Tetragonal CdTiO2Te from first principles

CdTiO2Te was modelled from CdTiO2S (P4/mmm; itself made from CdTiO3 by substitution) by replacing S by Te.

PBEsol: plane-wave DFT (GPAW), gave the structure
MACE-MPA-0: machine-learned potential, relaxed for itself

Computing times, on virtual CPUs of a shared server
Method | k-points | One run
PBEsol (GPAW) | 9×9×7 | 2.6 min on 2 CPUs
r2SCAN (VASP) | 9×9×7 | not given
MACE-MPA-0 | n/a | under 1 s on 1 CPU
One run is the wall time to compute the 5-atom cell from scratch, at fixed geometry with those k-points, plus any analysis of its bands, orbitals and charges, which differs between methods.

A machine-learned potential finds that this structure, once disturbed, distorts and gains at least 203 meV per atom. The density of states is a broadened average over interpolated bands, and can be 20% or more from the value at the Fermi level itself.

Property | Method and value
Formation energy (eV/atom) | PBEsol gives −1.459, MACE-MPA-0 gives −1.518
Volume per atom (Å³) | PBEsol gives 17.25, MACE-MPA-0 gives 18.04
Bulk modulus (GPa) | MACE-MPA-0 gives 93
Density of states at E_F (states/eV per atom) | PBEsol gives 0.22

It has no band gap in PBEsol.

At 0 K, MACE-MPA-0 finds it unstable, with imaginary vibration at the zone centre (down to 337i cm⁻¹).

The crystal is tetragonal, P4/mmm (No. 123), with a = 3.881 Å, c = 5.725 Å. Its sites are O 2e (0, 1/2, 1/2); Te 1c (1/2, 1/2, 0); Ti 1d (1/2, 1/2, 1/2); Cd 1a (0, 0, 0).